Crystal record: Ag2CuSn2 (I4mm)

This crystal was modelled from Ag2CuIn2 (Fmm2; itself made from In by substitution) by replacing In by Sn.

Method
The geometry is from r2SCAN (500 eV cutoff) under symmetry constraints. Values from the hybrid HSE06, PBEsol and r2SCAN+rVV10 follow a separate relaxation.

Computing times, on virtual CPUs of a shared AMD EPYC server
Method | k-points | One run
r2SCAN | 11×11×11 | 2 min on 1 CPU
PBEsol | 11×11×11 | 75 s on 1 CPU
r2SCAN+rVV10 | 11×11×11 | 3.5 min on 4 CPUs
HSE06 | 9×9×9 | 2.8 min on 8 CPUs
One run is the wall time to compute the 5-atom cell from scratch, at fixed geometry with those k-points, plus any analysis of its bands, orbitals and charges, which differs between methods.

The cell's proportions changed by 34% as it relaxed. A machine-learned potential finds that this structure, once disturbed, distorts and gains at least 13 meV per atom. HSE06 tends to make a metal's bands too wide and its moments too large, so a GGA is often nearer to measurement. The density of states is a broadened average over interpolated bands, and can be 20% or more from the value at the Fermi level itself.

Structure
The crystal is tetragonal (I4mm). Its primitive cell in JSON:
{"lattice_angstrom": [[2.21, 2.21, 0.0], [-2.21, 2.21, 0.0], [2.21, 0.0, 10.1757]], "species": ["Cu", "Ag", "Ag", "Sn", "Sn"], "fractional": [[0.5839, 0.4161, 0.8322], [0.01, 0.99, 0.98], [0.4209, 0.5791, 0.1582], [0.8172, 0.1828, 0.3656], [0.168, 0.832, 0.664]]}

Properties
Property | Method and value
Formation energy (eV/atom) | r2SCAN gives 0.138, HSE06 gives 0.084, PBEsol gives 0.042, r2SCAN+rVV10 gives 0.117
Volume per atom (Å³) | r2SCAN gives 19.88, HSE06 gives 20.25, PBEsol gives 19.14, r2SCAN+rVV10 gives 19.46
Density of states at E_F (states/eV per atom) | r2SCAN gives 0.32, HSE06 gives 0.30, PBEsol gives 0.33, r2SCAN+rVV10 gives 0.31
Highest phonon at Γ (cm⁻¹) | PBEsol gives 164

It has no band gap in r2SCAN. It has none in HSE06 either. The machine-learned potential SevenNet-l3i5 has no result, as it relaxes the parent to another structure.

Stability
At 0 K, PBEsol finds no imaginary vibration at the zone centre. In r2SCAN it is unstable against its elements.